Computed properties of BeAg2SnTeSe3 (P1)

This crystal was derived from BeAg2SnSe4 (I-4) by replacing 25% of the Se by Te in an ordered pattern.

Our DFT code relaxed the cell in HSE06, with our DFT code's soft PAW datasets, plane waves to 420 eV, Gaussian smearing of 0.02 eV, and energies, forces and stresses corrected to twice the k-points along each axis by r2SCAN's change. A copy was also relaxed with r2SCAN (our DFT code).

Computing times, on virtual CPUs of a shared AMD EPYC server
Method | k-points | One run
HSE06 (our DFT code) | 3×3×3 | 2.4 min on 1 CPU
r2SCAN (our DFT code) | 6×6×6 | 2.7 min on 2 CPUs
r2SCAN+D3(BJ) (our DFT code) | 6×6×6 | 2.4 min on 1 CPU
One run is the wall time to compute the 8-atom cell from scratch, at fixed geometry with those k-points, plus any analysis of its bands, orbitals and charges, which differs between methods. Semilocal runs correct the energies, forces and stresses of HSE06 (our DFT code) for a coarse k-mesh, and a single run's time leaves them out.

Spin-orbit coupling is left out of the properties listed below, though the crystal holds Te. The HSE06 k-mesh is coarse, which can put its gap about 0.05 eV off.

{"space_group": "P1 (No. 1)", "abc_angstrom": [6.034, 6.155, 6.993], "angles": [65.21, 64.58, 89.97], "sites": [["Be", "1a", 0.5207, 0.52, 0.9867], ["Te", "1a", 0.1671, 0.1627, 0.2238], ["Se", "1a", 0.3865, 0.8227, 0.7744], ["Se", "1a", 0.607, 0.6126, 0.2283], ["Se", "1a", 0.8472, 0.4038, 0.7722], ["Ag", "1a", 0.9903, 0.993, 0.9937], ["Ag", "1a", 0.7271, 0.2463, 0.517], ["Sn", "1a", 0.2541, 0.7389, 0.5039]]}

Method | Band gap (eV) | Formation energy (eV/atom) | Volume per atom (Å³)
HSE06 | 1.35 | −0.427 | 25.97
r2SCAN | 0.80 | −0.393 | 25.89

In HSE06 the gap is direct. PBEsol in our DFT code disagrees on the band gap, giving 0.31 eV. SOGGA typically makes a semiconductor's gap 1.2 eV too narrow. SOGGA in the program VASP disagrees on the band gap, giving 0.33 eV.

At 0 K, HSE06 finds no imaginary vibration at the zone centre. Its HSE06 energy of mixing from BeAg2SnSe4 and BeAg2SnTe4 in the I-4 structure is +8 meV/atom.